SnSi6Ge7 (R3)

The starting structure is that of SiGe (F-43m), with 1/7 of the Si replaced by Sn in one ordered arrangement.

The geometry is from PBEsol (GPAW, 550 eV cutoff) under symmetry constraints. Single-point runs followed with the hybrid PBE0@PBE (GPAW) and SCAN (VASP). Values from the machine-learned potential PET-OMat-S follow a separate relaxation.

Computing times, on virtual CPUs of a shared Intel Xeon server
Method | k-points | One run
PBEsol (GPAW) | 4×4×4 | 2.9 min on 2 CPUs
SCAN (VASP) | 4×4×4 | not given
PBE0@PBE (GPAW) | 2×2×2 | 66 s on 2 CPUs
PET-OMat-S | n/a | under 1 s on 1 CPU
One run is the wall time to compute the 14-atom cell from scratch, at fixed geometry with those k-points, plus any analysis of its bands, orbitals and charges, which differs between methods.

Property | Method and value
Band gap (eV) | PBEsol gives 0.52, PBE0@PBE gives 1.73, SCAN gives 0.85
Formation energy (eV/atom) | PBEsol gives 0.035, PET-OMat-S gives 0.038
Volume per atom (Å³) | PBEsol gives 22.28, PET-OMat-S gives 22.87
Bulk modulus (GPa) | PET-OMat-S gives 67
Harmonic-mean hole mass (m_e) | PBEsol gives 0.13, SCAN gives 0.14

In PBEsol the gap is indirect; the valence edge is mainly Ge p and Si p; the conduction edge is mainly Si p and Ge s.

At 0 K, PET-OMat-S finds no imaginary vibration at the zone centre. In PBEsol it is unstable against its elements.

data_SnSi6Ge7
_symmetry_space_group_name_H-M 'R3'
_symmetry_Int_Tables_number 146
_cell_length_a 10.528
_cell_length_b 10.528
_cell_length_c 9.748
_cell_angle_alpha 90
_cell_angle_beta 90
_cell_angle_gamma 120
loop_
_atom_site_label
_atom_site_fract_x
_atom_site_fract_y
_atom_site_fract_z
Si1 0.2377 0.192 0.195
Si2 0.0962 0.4753 0.1858
Ge1 0.6135 0.0787 0.2822
Ge2 0.046 0.2387 0.2713
Ge3 0 0 0.5897
Sn1 0 0 0.8576

Si has 4 Ge at 2.40 to 2.42 Å; Sn has 4 Ge at 2.61 Å.